Relaxed structures: FeIr3

In FeIr3, one Fe atom in 8 was replaced by Ni or Cu. All runs used one cell of 32 atoms, in which the atoms and the lattice relaxed.

Ni substituting for Fe in FeIr3 (Pm-3m), 1 in 8, spin-polarized, relaxed in r2SCAN:
{"group": "Pm-3m", "cell": {"a": 7.614}, "sites": [["Fe", "1b", 0.5, 0.5, 0.5], ["Fe", "3c", 0, 0.5, 0.5], ["Fe", "3d", 0, 0, 0.5], ["Ir", "12i", 0, 0.2494, 0.2494], ["Ir", "12j", 0.2502, 0.2502, 0.5], ["Ni", "1a", 0, 0, 0]]}

Ni substituting for Fe in FeIr3 (Pm-3m), 1 in 8, spin-polarized, relaxed in PBEsol (doubtful):
{"group": "Pm-3m", "cell": {"a": 7.517}, "sites": [["Fe", "1b", 0.5, 0.5, 0.5], ["Fe", "3c", 0, 0.5, 0.5], ["Fe", "3d", 0, 0, 0.5], ["Ir", "12i", 0, 0.2515, 0.2515], ["Ir", "12j", 0.2501, 0.2501, 0.5], ["Ni", "1a", 0, 0, 0]]}

Cu substituting for Fe in FeIr3 (Pm-3m), 1 in 8, spin-polarized, relaxed in r2SCAN:
{"group": "Pm-3m", "cell": {"a": 7.617}, "sites": [["Cu", "1a", 0, 0, 0], ["Fe", "1b", 0.5, 0.5, 0.5], ["Fe", "3c", 0, 0.5, 0.5], ["Fe", "3d", 0, 0, 0.5], ["Ir", "12i", 0, 0.2508, 0.2508], ["Ir", "12j", 0.2503, 0.2503, 0.5]]}

Cu substituting for Fe in FeIr3 (Pm-3m), 1 in 8, spin-polarized, relaxed in PBEsol (doubtful):
{"group": "Pm-3m", "cell": {"a": 7.52}, "sites": [["Cu", "1a", 0, 0, 0], ["Fe", "1b", 0.5, 0.5, 0.5], ["Fe", "3c", 0, 0.5, 0.5], ["Fe", "3d", 0, 0, 0.5], ["Ir", "12i", 0, 0.2529, 0.2529], ["Ir", "12j", 0.25, 0.25, 0.5]]}
